Relaxed structures: Cd2Sn2HgTe5

The Sn and Hg atoms of Cd2Sn2HgTe5 were arranged in different patterns on the sites that they share. All patterns used one cell of 20 atoms with 6 of these sites, and the atoms and the lattice relaxed.

Cd2Sn2HgTe5 (P-1), relaxed in PBEsol:
{"group": "P-1", "cell": {"a": 6.098, "b": 7.457, "c": 7.481, "alpha": 80.65, "beta": 66.12, "gamma": 65.95}, "sites": [["Cd", "2i", 0.2965, 0.7988, 0.6077], ["Hg", "1d", 0.5, 0, 0], ["Sn", "2i", 0.0994, 0.596, 0.2042], ["Te", "1a", 0, 0, 0], ["Te", "2i", 0.2033, 0.1899, 0.4033], ["Te", "2i", 0.4048, 0.403, 0.7886]]}

Cd2Sn2HgTe5 (P-1), relaxed in r2SCAN:
{"group": "P-1", "cell": {"a": 6.168, "b": 7.559, "c": 7.601, "alpha": 80.64, "beta": 66.21, "gamma": 65.97}, "sites": [["Cd", "2i", 0.2975, 0.7991, 0.6058], ["Hg", "1d", 0.5, 0, 0], ["Sn", "2i", 0.0985, 0.5979, 0.2049], ["Te", "1a", 0, 0, 0], ["Te", "2i", 0.2012, 0.192, 0.4053], ["Te", "2i", 0.4035, 0.4066, 0.7883]]}

Cd2Sn2HgTe5 (P1), relaxed in PBEsol:
20
Lattice="0.0042 -3.0394 -6.832 -6.8191 3.0428 0.0019 0.0112 9.147 -6.8449" pbc="T T T"
Te -6.781 9.141 -13.663
Te -1.435 3.059 -10.884
Sn -1.334 6.106 -10.929
Te -5.375 3.059 -9.57
Hg -5.455 6.106 -9.649
Te -5.371 9.152 -9.577
Te -2.762 0.003 -8.164
Cd -2.699 3.053 -8.154
Te -2.759 6.097 -8.171
Cd -2.696 9.146 -8.161
Sn -0.027 0.005 -6.863
Sn -0.023 6.098 -6.87
Te -6.789 6.087 -6.825
Cd -4.091 0.006 -5.471
Te -4.048 3.049 -5.519
Cd -4.087 6.099 -5.478
Te -4.045 9.143 -5.525
Sn -1.342 3.052 -4.091
Te -1.443 0.005 -4.046
Hg -5.463 3.052 -2.811

Cd2Sn2HgTe5 (P1), relaxed in r2SCAN:
20
Lattice="0.0092 -3.0741 -6.9465 -6.9254 3.0774 0.0069 0.0104 9.2376 -6.9535" pbc="T T T"
Te -6.89 9.233 -13.838
Te -1.467 3.087 -11.057
Sn -1.368 6.162 -11.12
Hg -5.529 6.164 -9.814
Te -5.47 3.087 -9.711
Te -5.469 9.243 -9.714
Te -2.773 0.002 -8.279
Cd -2.749 3.083 -8.305
Te -2.773 6.158 -8.283
Cd -2.749 9.239 -8.308
Sn -0.017 0.005 -6.991
Sn -0.017 6.161 -6.995
Te -6.9 6.151 -6.888
Cd -4.148 0.002 -5.57
Te -4.089 3.08 -5.618
Cd -4.148 6.157 -5.573
Te -4.088 9.235 -5.621
Sn -1.378 3.081 -4.17
Te -1.476 0.005 -4.107
Hg -5.539 3.082 -2.864

Cd2Sn2HgTe5 (P-1), P-1 order with 56% unlike pairs, relaxed in r2SCAN:
{"group": "P-1", "cell": {"a": 7.581, "b": 7.597, "c": 11.543, "alpha": 109.04, "beta": 102.89, "gamma": 99.27}, "sites": [["Cd", "2i", 0.2444, 0.4013, 0.0518], ["Cd", "2i", 0.2496, 0.6035, 0.4507], ["Hg", "2i", 0.2468, 0.1895, 0.6476], ["Sn", "2i", 0.2514, 0.7946, 0.8466], ["Sn", "2i", 0.2547, 0.0053, 0.2511], ["Te", "1a", 0, 0, 0], ["Te", "1f", 0.5, 0, 0.5], ["Te", "2i", 0.0016, 0.5935, 0.1984], ["Te", "2i", 0.0065, 0.2129, 0.4053], ["Te", "2i", 0.4954, 0.3984, 0.3026], ["Te", "2i", 0.4973, 0.2121, 0.9021]]}

Cd2Sn2HgTe5 (P-1), P-1 order with 44% unlike pairs, relaxed in PBEsol:
{"group": "P-1", "cell": {"a": 7.477, "b": 7.487, "c": 11.394, "alpha": 109.03, "beta": 102.65, "gamma": 99.63}, "sites": [["Cd", "2i", 0.103, 0.1972, 0.6972], ["Cd", "2i", 0.4075, 0.8037, 0.7978], ["Hg", "2i", 0.199, 0.4104, 0.4038], ["Sn", "1a", 0, 0, 0], ["Sn", "1f", 0.5, 0, 0.5], ["Sn", "2i", 0.2959, 0.6001, 0.1026], ["Te", "2i", 0.0581, 0.5961, 0.8433], ["Te", "2i", 0.1493, 0.8073, 0.5547], ["Te", "2i", 0.247, 0.0016, 0.2519], ["Te", "2i", 0.3544, 0.1956, 0.9492], ["Te", "2i", 0.4439, 0.4043, 0.6499]]}

Cd2Sn2HgTe5 (P-1), P-1 order with 44% unlike pairs, relaxed in r2SCAN:
{"group": "P-1", "cell": {"a": 7.583, "b": 7.602, "c": 11.528, "alpha": 108.87, "beta": 102.84, "gamma": 99.58}, "sites": [["Cd", "2i", 0.1037, 0.198, 0.6976], ["Cd", "2i", 0.4063, 0.8029, 0.7976], ["Hg", "2i", 0.1967, 0.4097, 0.4046], ["Sn", "1a", 0, 0, 0], ["Sn", "1f", 0.5, 0, 0.5], ["Sn", "2i", 0.2977, 0.6016, 0.1026], ["Te", "2i", 0.0563, 0.5954, 0.8438], ["Te", "2i", 0.1517, 0.8116, 0.5564], ["Te", "2i", 0.2475, 0.9968, 0.2502], ["Te", "2i", 0.3547, 0.1949, 0.9501], ["Te", "2i", 0.4427, 0.4032, 0.6497]]}
